Relaxed structures: In2Al5As7

In In2Al5As7, one In atom in 6 (site 1 of 2) was replaced by Zn, Hg or Pb. All runs used one cell of 42 atoms, in which the atoms and the lattice relaxed.

Zn substituting for In (site 1 of 2) in In2Al5As7 (R3m), 1 in 6, spin-polarized, relaxed in r2SCAN:
42
Lattice="-6.1071 3.527 0.0002 -0.0009 7.0524 -0.0002 -2.0345 -1.1746 -23.4748" pbc="T T T"
Zn -2.034 5.878 -23.405
As -2.037 5.877 -20.964
As -4.072 2.351 -20.867
As -6.108 5.878 -20.867
Al -6.134 3.512 -20.121
Al -2.036 3.557 -20.122
Al -4.045 7.038 -20.122
As -6.108 3.526 -17.644
As -2.036 3.529 -17.644
As -4.07 7.052 -17.644
Al -2.035 1.177 -16.863
Al -4.071 4.702 -16.863
Al -6.107 8.229 -16.863
As -2.036 1.177 -14.409
As -4.072 4.702 -14.409
As -6.107 8.227 -14.409
In -4.071 2.352 -13.355
In -6.107 5.877 -13.355
In -2.035 5.878 -13.359
As -4.072 2.352 -10.725
As -6.107 5.877 -10.725
As -2.035 5.878 -10.727
Al -6.107 3.527 -9.932
Al -2.035 3.527 -9.938
Al -4.071 7.053 -9.938
As -6.107 3.527 -7.473
As -2.036 3.527 -7.483
As -4.071 7.053 -7.483
Al -2.039 1.178 -6.677
Al -4.068 4.705 -6.677
Al -6.107 8.225 -6.677
As -2.043 1.181 -4.222
As -4.063 4.707 -4.221
As -6.107 8.22 -4.222
Al -4.08 2.358 -3.414
Al -6.106 5.867 -3.414
Al -2.025 5.884 -3.415
As -4.2 2.425 -0.975
As -6.108 5.729 -0.975
As -1.909 5.95 -0.976
In -2.035 3.527 -0.028
In -4.071 7.054 -0.028

Zn substituting for In (site 1 of 2) in In2Al5As7 (R3m), 1 in 6, spin-polarized, relaxed in PBEsol (doubtful: it relaxed to a cell whose proportions differ from the given one's by over 8%):
42
Lattice="-6.0982 3.5211 0.0002 -0.0002 7.0417 -0.0002 -2.0317 -1.173 -23.4249" pbc="T T T"
Zn -2.032 5.869 -23.349
As -2.033 5.868 -20.925
As -4.065 2.347 -20.831
As -6.098 5.868 -20.831
Al -6.123 3.506 -20.084
Al -2.033 3.551 -20.085
Al -4.04 7.027 -20.085
As -6.098 3.521 -17.608
As -2.032 3.523 -17.609
As -4.063 7.042 -17.609
Al -2.032 1.175 -16.829
Al -4.065 4.695 -16.829
Al -6.097 8.216 -16.829
As -2.033 1.175 -14.376
As -4.065 4.695 -14.376
As -6.097 8.214 -14.376
In -4.066 2.348 -13.326
In -6.098 5.868 -13.326
In -2.031 5.869 -13.329
As -4.066 2.348 -10.705
As -6.098 5.867 -10.705
As -2.031 5.869 -10.708
Al -6.098 3.521 -9.912
Al -2.032 3.522 -9.92
Al -4.065 7.042 -9.92
As -6.098 3.521 -7.454
As -2.033 3.521 -7.466
As -4.065 7.042 -7.466
Al -2.037 1.176 -6.661
Al -4.061 4.697 -6.661
Al -6.098 8.211 -6.661
As -2.04 1.179 -4.207
As -4.057 4.699 -4.207
As -6.098 8.206 -4.207
Al -4.075 2.353 -3.402
Al -6.098 5.857 -3.402
Al -2.022 5.874 -3.402
As -4.203 2.426 -0.963
As -6.099 5.71 -0.963
As -1.896 5.947 -0.964
In -2.032 3.521 -0.037
In -4.065 7.042 -0.037

Hg substituting for In (site 1 of 2) in In2Al5As7 (R3m), 1 in 6, relaxed in r2SCAN:
42
Lattice="-6.1259 3.5364 0 0.0004 7.0734 0 -2.0421 -1.179 -23.5873" pbc="T T T"
Hg -2.042 5.894 -23.432
As -4.084 2.358 -20.951
As -6.126 5.894 -20.951
As -2.042 5.894 -20.865
Al -6.125 3.537 -20.149
Al -2.042 3.536 -20.149
Al -4.084 7.074 -20.149
As -6.118 3.541 -17.68
As -2.042 3.528 -17.68
As -4.091 7.078 -17.68
Al -2.042 1.174 -16.897
Al -4.079 4.718 -16.897
Al -6.13 8.255 -16.897
As -2.042 1.175 -14.452
As -4.081 4.717 -14.452
As -6.128 8.254 -14.452
In -4.084 2.357 -13.428
In -6.126 5.894 -13.428
In -2.042 5.894 -13.419
As -4.084 2.358 -10.79
As -6.126 5.895 -10.79
As -2.042 5.894 -10.784
Al -6.125 3.537 -10.011
Al -2.042 3.536 -10.009
Al -4.085 7.074 -10.009
As -6.126 3.536 -7.548
As -2.042 3.536 -7.546
As -4.084 7.073 -7.546
Al -2.042 1.178 -6.754
Al -4.085 4.715 -6.754
Al -6.126 8.253 -6.754
As -2.039 1.177 -4.293
As -4.086 4.714 -4.293
As -6.126 8.255 -4.293
Al -4.081 2.356 -3.499
Al -6.126 5.898 -3.499
Al -2.045 5.892 -3.498
As -4.117 2.377 -1.053
As -6.126 5.856 -1.053
As -2.008 5.914 -1.052
In -2.042 3.537 -0.006
In -4.084 7.073 -0.006

Hg substituting for In (site 1 of 2) in In2Al5As7 (R3m), 1 in 6, relaxed in PBEsol (doubtful: it relaxed to a cell whose proportions differ from the given one's by over 8%):
42
Lattice="-6.1174 3.5318 0 0 7.0637 0 -2.0393 -1.1774 -23.5325" pbc="T T T"
Hg -2.039 5.886 -23.38
As -4.079 2.354 -20.91
As -6.118 5.886 -20.91
As -2.039 5.886 -20.826
Al -6.116 3.533 -20.109
Al -2.039 3.53 -20.109
Al -4.08 7.065 -20.109
As -6.108 3.537 -17.641
As -2.039 3.522 -17.641
As -4.086 7.069 -17.641
Al -2.039 1.172 -16.861
Al -4.073 4.712 -16.861
Al -6.122 8.244 -16.861
As -2.039 1.173 -14.416
As -4.075 4.711 -14.416
As -6.121 8.243 -14.416
In -4.078 2.355 -13.396
In -6.117 5.887 -13.396
In -2.039 5.886 -13.384
As -4.078 2.354 -10.769
As -6.117 5.887 -10.769
As -2.039 5.886 -10.761
Al -6.116 3.533 -9.99
Al -2.039 3.53 -9.988
Al -4.079 7.065 -9.988
As -6.118 3.532 -7.53
As -2.04 3.531 -7.527
As -4.079 7.064 -7.527
Al -2.039 1.176 -6.737
Al -4.079 4.709 -6.737
Al -6.118 8.241 -6.737
As -2.036 1.175 -4.277
As -4.082 4.707 -4.277
As -6.118 8.245 -4.277
Al -4.074 2.352 -3.485
Al -6.117 5.891 -3.485
Al -2.043 5.884 -3.485
As -4.12 2.379 -1.039
As -6.117 5.838 -1.039
As -1.997 5.911 -1.039
In -2.039 3.532 -0.01
In -4.078 7.064 -0.01

Pb substituting for In (site 1 of 2) in In2Al5As7 (R3m), 1 in 6, spin-polarized, relaxed in r2SCAN:
42
Lattice="-6.1525 3.5514 -0.0002 0.0006 7.1039 0.0002 -2.052 -1.1847 -23.672" pbc="T T T"
In -4.103 2.365 -23.667
In -6.155 5.919 -23.667
Pb -2.052 5.919 -23.639
As -4.102 2.367 -21.006
As -6.153 5.919 -21.006
As -2.051 5.919 -20.789
Al -2.052 3.532 -20.166
Al -6.137 3.561 -20.167
Al -4.119 7.113 -20.166
As -2.051 3.533 -17.703
As -6.137 3.56 -17.704
As -4.118 7.113 -17.703
Al -2.051 1.173 -16.923
Al -4.093 4.74 -16.923
Al -6.161 8.292 -16.923
As -2.049 1.177 -14.481
As -4.095 4.739 -14.481
As -6.157 8.293 -14.481
In -4.1 2.367 -13.472
In -6.152 5.921 -13.472
In -2.051 5.92 -13.45
As -4.101 2.366 -10.831
As -6.153 5.921 -10.831
As -2.054 5.918 -10.815
Al -2.052 3.549 -10.051
Al -6.152 3.552 -10.062
Al -4.105 7.104 -10.051
As -6.151 3.552 -7.601
As -2.05 3.551 -7.584
As -4.102 7.104 -7.584
Al -2.045 1.18 -6.805
Al -4.106 4.733 -6.805
Al -6.152 8.294 -6.805
As -2.041 1.177 -4.338
As -4.112 4.729 -4.338
As -6.153 8.299 -4.338
Al -4.09 2.36 -3.563
Al -6.153 5.933 -3.563
Al -2.064 5.912 -3.56
As -4.026 2.323 -1.119
As -2.127 5.875 -1.116
As -6.153 6.007 -1.119

Pb substituting for In (site 1 of 2) in In2Al5As7 (R3m), 1 in 6, spin-polarized, relaxed in PBEsol (doubtful: it relaxed to a cell whose proportions differ from the given one's by over 8%):
42
Lattice="-6.1451 3.5461 -0.0007 0.0015 7.0948 0.0007 -2.053 -1.1853 -23.615" pbc="T T T"
In -4.102 2.359 -23.599
In -6.151 5.909 -23.599
Pb -2.052 5.909 -23.588
As -4.099 2.362 -20.954
As -6.147 5.91 -20.954
As -2.049 5.911 -20.767
Al -2.051 3.526 -20.121
Al -6.13 3.555 -20.122
Al -4.116 7.102 -20.121
As -2.051 3.528 -17.662
As -6.133 3.553 -17.663
As -4.114 7.101 -17.662
Al -2.052 1.169 -16.885
Al -4.09 4.732 -16.885
Al -6.157 8.279 -16.885
As -2.047 1.174 -14.443
As -4.09 4.733 -14.443
As -6.15 8.281 -14.443
In -4.096 2.363 -13.44
In -6.145 5.912 -13.44
In -2.049 5.911 -13.415
As -4.098 2.361 -10.809
As -6.148 5.911 -10.809
As -2.053 5.909 -10.79
Al -6.146 3.546 -10.044
Al -2.052 3.542 -10.03
Al -4.102 7.093 -10.03
As -6.143 3.547 -7.584
As -2.048 3.545 -7.565
As -4.097 7.095 -7.565
Al -2.043 1.178 -6.79
Al -4.102 4.726 -6.791
Al -6.145 8.283 -6.79
As -2.041 1.175 -4.321
As -4.108 4.722 -4.322
As -6.147 8.286 -4.321
Al -4.089 2.356 -3.553
Al -6.147 5.922 -3.553
Al -2.061 5.904 -3.55
As -4.02 2.319 -1.107
As -2.126 5.867 -1.103
As -6.145 6 -1.107
